Relaxed structures: Hf2TiSiC4

In Hf2TiSiC4, one Ti atom in 4 was replaced by Sc or Ta. All runs used one cell of 32 atoms, in which the atoms and the lattice relaxed.

Hf2TiSiC4 (P3m1), relaxed in r2SCAN+D3(BJ) (our DFT code):
{"group": "P3m1", "cell": {"a": 3.393, "c": 10.978}, "sites": [["C", "1a", 0, 0, 0.2278], ["C", "1b", "1/3", "2/3", 0.7682], ["C", "1c", "2/3", "1/3", 0.0031], ["C", "1c", "2/3", "1/3", 0.5002], ["Hf", "1a", 0, 0, 0.4289], ["Hf", "1c", "2/3", "1/3", 0.6987], ["Si", "1c", "2/3", "1/3", 0.1759], ["Ti", "1b", "1/3", "2/3", 0.9491]]}

Hf2TiSiC4 (P3m1), relaxed in MS-B86bl (VASP):
{"group": "P3m1", "cell": {"a": 3.408, "c": 11.055}, "sites": [["C", "1a", 0, 0, 0.2287], ["C", "1b", "1/3", "2/3", 0.7671], ["C", "1c", "2/3", "1/3", 0.0038], ["C", "1c", "2/3", "1/3", 0.5], ["Hf", "1a", 0, 0, 0.4293], ["Hf", "1c", "2/3", "1/3", 0.6977], ["Si", "1c", "2/3", "1/3", 0.1768], ["Ti", "1b", "1/3", "2/3", 0.9486]]}

Hf2TiSiC4 (P3m1), relaxed in HSE03 (VASP):
{"group": "P3m1", "cell": {"a": 3.4, "c": 10.96}, "sites": [["C", "1a", 0, 0, 0.2279], ["C", "1b", "1/3", "2/3", 0.7684], ["C", "1c", "2/3", "1/3", 0.0019], ["C", "1c", "2/3", "1/3", 0.5005], ["Hf", "1a", 0, 0, 0.4293], ["Hf", "1c", "2/3", "1/3", 0.6996], ["Si", "1c", "2/3", "1/3", 0.1756], ["Ti", "1b", "1/3", "2/3", 0.9488]]}

Sc substituting for Ti in Hf2TiSiC4 (P3m1), 1 in 4, spin-polarized, relaxed in r2SCAN (our DFT code):
{"group": "P3m1", "cell": {"a": 6.823, "c": 11.114}, "sites": [["C", "1a", 0, 0, 0.758], ["C", "1b", "1/3", "2/3", 0.2325], ["C", "1c", "2/3", "1/3", 0.0047], ["C", "1c", "2/3", "1/3", 0.5003], ["C", "3d", 0.0006, 0.5003, 0.7671], ["C", "3d", 0.1663, 0.3325, 0.4981], ["C", "3d", 0.1774, 0.3547, 0.0094], ["C", "3d", 0.3332, 0.1666, 0.2282], ["Hf", "1b", "1/3", "2/3", 0.4298], ["Hf", "1c", "2/3", "1/3", 0.6989], ["Hf", "3d", 0.1667, 0.3335, 0.6952], ["Hf", "3d", 0.3338, 0.1669, 0.4281], ["Sc", "1a", 0, 0, 0.9528], ["Si", "1c", "2/3", "1/3", 0.1753], ["Si", "3d", 0.1686, 0.3372, 0.1781], ["Ti", "3d", 0.0012, 0.5006, 0.9477]]}

Sc substituting for Ti in Hf2TiSiC4 (P3m1), 1 in 4, spin-polarized, relaxed in PBEsol (our DFT code) (doubtful):
{"group": "P3m1", "cell": {"a": 6.782, "c": 11.06}, "sites": [["C", "1a", 0, 0, 0.7588], ["C", "1b", "1/3", "2/3", 0.2325], ["C", "1c", "2/3", "1/3", 0.0041], ["C", "1c", "2/3", "1/3", 0.5005], ["C", "3d", 0.0008, 0.5004, 0.7674], ["C", "3d", 0.1661, 0.3322, 0.4981], ["C", "3d", 0.1772, 0.3545, 0.0089], ["C", "3d", 0.3331, 0.1666, 0.2281], ["Hf", "1b", "1/3", "2/3", 0.4297], ["Hf", "1c", "2/3", "1/3", 0.6986], ["Hf", "3d", 0.1668, 0.3336, 0.6948], ["Hf", "3d", 0.3339, 0.167, 0.4278], ["Sc", "1a", 0, 0, 0.9531], ["Si", "1c", "2/3", "1/3", 0.176], ["Si", "3d", 0.1686, 0.3372, 0.1788], ["Ti", "3d", 0.0015, 0.5007, 0.9476]]}

Sc substituting for Ti in Hf2TiSiC4 (P3m1), 1 in 4, spin-polarized, relaxed in r2SCAN+D3(BJ) (our DFT code):
{"group": "P3m1", "cell": {"a": 6.8, "c": 11.079}, "sites": [["C", "1a", 0, 0, 0.7584], ["C", "1b", "1/3", "2/3", 0.2323], ["C", "1c", "2/3", "1/3", 0.0047], ["C", "1c", "2/3", "1/3", 0.5002], ["C", "3d", 0.0005, 0.5003, 0.7672], ["C", "3d", 0.1662, 0.3325, 0.4981], ["C", "3d", 0.1773, 0.3546, 0.0094], ["C", "3d", 0.3331, 0.1666, 0.228], ["Hf", "1b", "1/3", "2/3", 0.4296], ["Hf", "1c", "2/3", "1/3", 0.6987], ["Hf", "3d", 0.1667, 0.3335, 0.6952], ["Hf", "3d", 0.3338, 0.1669, 0.4278], ["Sc", "1a", 0, 0, 0.9531], ["Si", "1c", "2/3", "1/3", 0.1755], ["Si", "3d", 0.1686, 0.3372, 0.1782], ["Ti", "3d", 0.0011, 0.5005, 0.9478]]}

Sc substituting for Ti in Hf2TiSiC4 (P3m1), 1 in 4, spin-polarized, relaxed in MS-B86bl (VASP):
{"group": "P3m1", "cell": {"a": 6.827, "c": 11.181}, "sites": [["C", "1a", 0, 0, 0.7561], ["C", "1b", "1/3", "2/3", 0.2331], ["C", "1c", "2/3", "1/3", 0.0055], ["C", "1c", "2/3", "1/3", 0.5004], ["C", "3d", 0.0008, 0.5004, 0.7661], ["C", "3d", 0.1663, 0.3327, 0.4976], ["C", "3d", 0.1781, 0.3561, 0.0109], ["C", "3d", 0.3332, 0.1666, 0.2294], ["Hf", "1b", "1/3", "2/3", 0.4297], ["Hf", "1c", "2/3", "1/3", 0.6976], ["Hf", "3d", 0.1669, 0.3339, 0.6933], ["Hf", "3d", 0.334, 0.167, 0.4284], ["Sc", "1a", 0, 0, 0.9513], ["Si", "1c", "2/3", "1/3", 0.1769], ["Si", "3d", 0.1682, 0.3364, 0.18], ["Ti", "3d", 0.0004, 0.5002, 0.9468]]}

Ta substituting for Ti in Hf2TiSiC4 (P3m1), 1 in 4, spin-polarized, relaxed in r2SCAN (our DFT code):
{"group": "P3m1", "cell": {"a": 6.796, "c": 11.094}, "sites": [["C", "1a", 0, 0, 0.7664], ["C", "1b", "1/3", "2/3", 0.2281], ["C", "1c", "2/3", "1/3", 0.003], ["C", "1c", "2/3", "1/3", 0.5009], ["C", "3d", 0.0006, 0.5003, 0.7687], ["C", "3d", 0.166, 0.3319, 0.0053], ["C", "3d", 0.1667, 0.3334, 0.4996], ["C", "3d", 0.3339, 0.1669, 0.2283], ["Hf", "1b", "1/3", "2/3", 0.4294], ["Hf", "1c", "2/3", "1/3", 0.6975], ["Hf", "3d", 0.1681, 0.3362, 0.6955], ["Hf", "3d", 0.3338, 0.1669, 0.4296], ["Si", "1c", "2/3", "1/3", 0.1766], ["Si", "3d", 0.1669, 0.3338, 0.1789], ["Ta", "1a", 0, 0, 0.9465], ["Ti", "3d", 0.5007, 0.0014, 0.9473]]}

Ta substituting for Ti in Hf2TiSiC4 (P3m1), 1 in 4, spin-polarized, relaxed in PBEsol (our DFT code):
{"group": "P3m1", "cell": {"a": 6.756, "c": 11.049}, "sites": [["C", "1a", 0, 0, 0.7658], ["C", "1b", "1/3", "2/3", 0.2282], ["C", "1c", "2/3", "1/3", 0.0023], ["C", "1c", "2/3", "1/3", 0.5013], ["C", "3d", 0.0008, 0.5004, 0.7692], ["C", "3d", 0.1663, 0.3326, 0.0051], ["C", "3d", 0.1667, 0.3334, 0.4994], ["C", "3d", 0.334, 0.167, 0.2282], ["Hf", "1b", "1/3", "2/3", 0.4291], ["Hf", "1c", "2/3", "1/3", 0.6976], ["Hf", "3d", 0.1682, 0.3364, 0.6949], ["Hf", "3d", 0.334, 0.167, 0.4294], ["Si", "1c", "2/3", "1/3", 0.1772], ["Si", "3d", 0.1669, 0.3338, 0.1799], ["Ta", "1a", 0, 0, 0.9462], ["Ti", "3d", 0.5006, 0.0012, 0.9473]]}

Ta substituting for Ti in Hf2TiSiC4 (P3m1), 1 in 4, spin-polarized, relaxed in r2SCAN+D3(BJ) (our DFT code):
{"group": "P3m1", "cell": {"a": 6.772, "c": 11.063}, "sites": [["C", "1a", 0, 0, 0.7663], ["C", "1b", "1/3", "2/3", 0.228], ["C", "1c", "2/3", "1/3", 0.0032], ["C", "1c", "2/3", "1/3", 0.5009], ["C", "3d", 0.0005, 0.5003, 0.7689], ["C", "3d", 0.1661, 0.3321, 0.0055], ["C", "3d", 0.1666, 0.3332, 0.4996], ["C", "3d", 0.3339, 0.1669, 0.228], ["Hf", "1b", "1/3", "2/3", 0.4292], ["Hf", "1c", "2/3", "1/3", 0.6975], ["Hf", "3d", 0.1682, 0.3364, 0.6954], ["Hf", "3d", 0.3338, 0.1669, 0.4292], ["Si", "1c", "2/3", "1/3", 0.1767], ["Si", "3d", 0.1669, 0.3338, 0.1791], ["Ta", "1a", 0, 0, 0.9465], ["Ti", "3d", 0.5007, 0.0013, 0.9475]]}

Ta substituting for Ti in Hf2TiSiC4 (P3m1), 1 in 4, spin-polarized, relaxed in MS-B86bl (VASP):
{"group": "P3m1", "cell": {"a": 6.803, "c": 11.133}, "sites": [["C", "1a", 0, 0, 0.7656], ["C", "1b", "1/3", "2/3", 0.2286], ["C", "1c", "2/3", "1/3", 0.0039], ["C", "1c", "2/3", "1/3", 0.5006], ["C", "3d", 0.0005, 0.5002, 0.7679], ["C", "3d", 0.1656, 0.3313, 0.0058], ["C", "3d", 0.1667, 0.3333, 0.4994], ["C", "3d", 0.3339, 0.1669, 0.2288], ["Hf", "1b", "1/3", "2/3", 0.4296], ["Hf", "1c", "2/3", "1/3", 0.6966], ["Hf", "3d", 0.1682, 0.3364, 0.6946], ["Hf", "3d", 0.3337, 0.1669, 0.4298], ["Si", "1c", "2/3", "1/3", 0.1776], ["Si", "3d", 0.1667, 0.3335, 0.1798], ["Ta", "1a", 0, 0, 0.9456], ["Ti", "3d", 0.5007, 0.0014, 0.9471]]}
